Computed properties of Ga3AlN3Sb (R3m)

Ga3AlN3Sb was built from Ga3AlN3P (R3m; itself made from Ga3AlN4 by substitution) by replacing P by Sb.

How was it computed?
r2SCAN: meta-GGA DFT (our DFT code), gave the structure
HSE06: hybrid DFT (our DFT code), at the r2SCAN geometry
PBEsol: plane-wave DFT (our DFT code), relaxed for itself
PET-OMat-S: machine-learned potential, relaxed for itself

Computing times, on virtual CPUs of a shared AMD EPYC server
Method | k-points | One run
r2SCAN (our DFT code) | 8×8×8 | 65 s on 1 CPU
PBEsol (our DFT code) | 8×8×8 | 37 s on 1 CPU
SCAN (VASP) | 8×8×8 | not given
HLE17 (VASP) | 8×8×8 | not given
HSE06 (our DFT code) | 8×8×8 | 1.7 min on 8 CPUs
PET-OMat-S | n/a | under 1 s on 1 CPU
One run is the wall time to compute the 8-atom cell from scratch, at fixed geometry with those k-points, plus any analysis of its bands, orbitals and charges, which differs between methods.

HSE06 tends to make a metal's bands too wide and its moments too large, so a GGA is often nearer to measurement. The density of states is a broadened average over interpolated bands, and can be 20% or more from the value at the Fermi level itself.

What does the calculation predict?
Property | r2SCAN | HSE06 | PBEsol | PET-OMat-S
Formation energy (eV/atom) | −0.147 | n/a | −0.105 | −0.091
Volume per atom (Å³) | 14.79 | n/a | 14.72 | 15.26
Bulk modulus (GPa) | n/a | n/a | 121 | 108
Density of states at E_F (states/eV per atom) | 0.24 | 0.14 | 0.34 | n/a
Shear modulus (GPa) | n/a | n/a | 40 | 53
Debye temperature from elasticity (K) | n/a | n/a | 365 | 418
Highest phonon at Γ (cm⁻¹) | n/a | n/a | 515 | 503

It has no band gap in r2SCAN, and the states at the Fermi level are mainly N p and Sb p. It has none in HSE06 either.

What is known of its stability?
At 0 K, PBEsol finds no imaginary vibration at the zone centre.

Where are the atoms?
The crystal is trigonal (R3m). Its primitive cell in POSCAR format:
Ga3AlN3Sb
1.0
3.4503 1.992 2.8699
-3.4503 1.992 2.8699
0 -3.9841 2.8699
N Al Sb Ga
3 1 1 3
Direct
0.2427 0.7607 0.2427
0.7607 0.2427 0.2427
0.2427 0.2427 0.7607
0.0379 0.0379 0.0379
0.754 0.754 0.754
0.4657 0.4657 0.0306
0.0306 0.4657 0.4657
0.4657 0.0306 0.4657